Crystal record: YNi3Zn2 (P6/mmm)

This crystal was derived from YNi3Cu2 (P6/mmm) by replacing Cu by Zn.

How was it computed?
Structure relaxed by r2SCAN in our DFT code. Relaxed separately: the hybrid HSE06 (our DFT code), PBEsol (our DFT code) and the machine-learned potential SevenNet-l3i5.

Computing times, on virtual CPUs of a shared AMD EPYC server
Method | k-points | One run
r2SCAN (our DFT code) | 9×9×10 | 43 s on 1 CPU
r2SCAN (VASP) | 9×9×10 | not given
PBEsol (our DFT code) | 9×9×10 | 24 s on 1 CPU
r2SCAN+rVV10 (our DFT code) | 9×9×10 | 29 s on 1 CPU
HISS (our DFT code) | 7×7×8 | 60 s on 4 CPUs
HSE06 (our DFT code) | 7×7×8 | 62 s on 4 CPUs
SevenNet-l3i5 | n/a | under 1 s on 1 CPU
One run is the wall time to compute the 6-atom cell from scratch, at fixed geometry with those k-points, plus any analysis of its bands, orbitals and charges, which differs between methods.

The properties listed below are for a state with no moment on Ni. HSE06 tends to make a metal's bands too wide and its moments too large, so a GGA is often nearer to measurement. The density of states is a broadened average over interpolated bands, and can be 20% or more from the value at the Fermi level itself.

Where are the atoms?
The crystal is hexagonal (P6/mmm). Its primitive cell in extended XYZ format, in Å:
6
Lattice="5.1007 0 0 -2.5503 4.4173 0 0 0 3.8264" pbc="T T T"
Ni 2.55 0 1.913
Ni 1.275 2.209 1.913
Ni -1.275 2.209 1.913
Zn 0 2.945 0
Zn 2.55 1.472 0
Y 0 0 0

What does the calculation predict?
Formation energy (eV/atom): r2SCAN gives −0.376, HSE06 gives −0.334, PBEsol gives −0.391, SevenNet-l3i5 gives −0.415
Volume per atom (Å³): r2SCAN gives 14.37, HSE06 gives 14.66, PBEsol gives 14.14, SevenNet-l3i5 gives 14.83
Bulk modulus (GPa): PBEsol gives 138, SevenNet-l3i5 gives 133
Density of states at E_F (states/eV per atom): r2SCAN gives 0.47, HSE06 gives 0.42, PBEsol gives 0.48
Shear modulus (GPa): PBEsol gives 71, SevenNet-l3i5 gives 57
Debye temperature from elasticity (K): PBEsol gives 415, SevenNet-l3i5 gives 378
Highest phonon at Γ (cm⁻¹): HSE06 gives 293, PBEsol gives 312, SevenNet-l3i5 gives 294

It has no band gap in r2SCAN. It has none in HISS or HSE06 either.

What is known of its stability?
At 0 K, PBEsol finds it unstable, with imaginary vibration at the zone centre (down to 37i cm⁻¹).